Relaxed structures: GeSi2

A uniaxial stress strained GeSi2 along [100]. Positive strain is tensile. Indices refer to the conventional cell of the ordered crystal (I41/amd). On the cubic axes of the simpler crystal in which Si and Ge aren't told apart, [100] is of the type <110>. The atoms and the rest of the lattice relaxed, so that the only stress is the imposed one.

GeSi2 (I41/amd), -2% uniaxial strain along [100], relaxed in r2SCAN (VASP):
{"group": "Imma", "cell": {"a": 3.82, "b": 3.901, "c": 16.603}, "sites": [["Ge", "4e", 0, 0.25, 0.1255], ["Si", "4e", 0, 0.25, 0.46], ["Si", "4e", 0, 0.25, 0.7908]]}

GeSi2 (I41/amd), -2% uniaxial strain along [100], relaxed in PBEsol (VASP):
{"group": "Imma", "cell": {"a": 3.819, "b": 3.9, "c": 16.587}, "sites": [["Ge", "4e", 0, 0.25, 0.1255], ["Si", "4e", 0, 0.25, 0.46], ["Si", "4e", 0, 0.25, 0.7909]]}

GeSi2 (I41/amd), -1% uniaxial strain along [100], relaxed in r2SCAN (VASP):
{"group": "Imma", "cell": {"a": 3.859, "b": 3.899, "c": 16.545}, "sites": [["Ge", "4e", 0, 0.25, 0.3748], ["Si", "4e", 0, 0.25, 0.0402], ["Si", "4e", 0, 0.25, 0.7094]]}

GeSi2 (I41/amd), -1% uniaxial strain along [100], relaxed in PBEsol (VASP):
{"group": "Imma", "cell": {"a": 3.858, "b": 3.898, "c": 16.527}, "sites": [["Ge", "4e", 0, 0.25, 0.1253], ["Si", "4e", 0, 0.25, 0.4598], ["Si", "4e", 0, 0.25, 0.7906]]}

GeSi2 (I41/amd), +1% uniaxial strain along [100], relaxed in r2SCAN (VASP):
{"group": "Imma", "cell": {"a": 3.897, "b": 3.937, "c": 16.434}, "sites": [["Ge", "4e", 0, 0.25, 0.1252], ["Si", "4e", 0, 0.25, 0.4599], ["Si", "4e", 0, 0.25, 0.7906]]}

GeSi2 (I41/amd), +1% uniaxial strain along [100], relaxed in PBEsol (VASP):
{"group": "Imma", "cell": {"a": 3.895, "b": 3.935, "c": 16.402}, "sites": [["Ge", "4e", 0, 0.25, 0.1253], ["Si", "4e", 0, 0.25, 0.4598], ["Si", "4e", 0, 0.25, 0.7906]]}

GeSi2 (I41/amd), +2% uniaxial strain along [100], relaxed in r2SCAN (VASP):
{"group": "Imma", "cell": {"a": 3.896, "b": 3.976, "c": 16.376}, "sites": [["Ge", "4e", 0, 0.25, 0.3746], ["Si", "4e", 0, 0.25, 0.0399], ["Si", "4e", 0, 0.25, 0.7092]]}

GeSi2 (I41/amd), +2% uniaxial strain along [100], relaxed in PBEsol (VASP):
{"group": "Imma", "cell": {"a": 3.893, "b": 3.974, "c": 16.338}, "sites": [["Ge", "4e", 0, 0.25, 0.1255], ["Si", "4e", 0, 0.25, 0.4601], ["Si", "4e", 0, 0.25, 0.7908]]}

GeSi2 (I41/amd), +2% uniaxial strain along [100], other dimensions held, relaxed in r2SCAN (VASP):
{"group": "Imma", "cell": {"a": 3.898, "b": 3.976, "c": 16.492}, "sites": [["Ge", "4e", 0, 0.25, 0.1254], ["Si", "4e", 0, 0.25, 0.46], ["Si", "4e", 0, 0.25, 0.7907]]}

GeSi2 (I41/amd), +2% uniaxial strain along [100], other dimensions held, relaxed in PBEsol (VASP):
{"group": "Imma", "cell": {"a": 3.897, "b": 3.974, "c": 16.465}, "sites": [["Ge", "4e", 0, 0.25, 0.1255], ["Si", "4e", 0, 0.25, 0.46], ["Si", "4e", 0, 0.25, 0.7908]]}
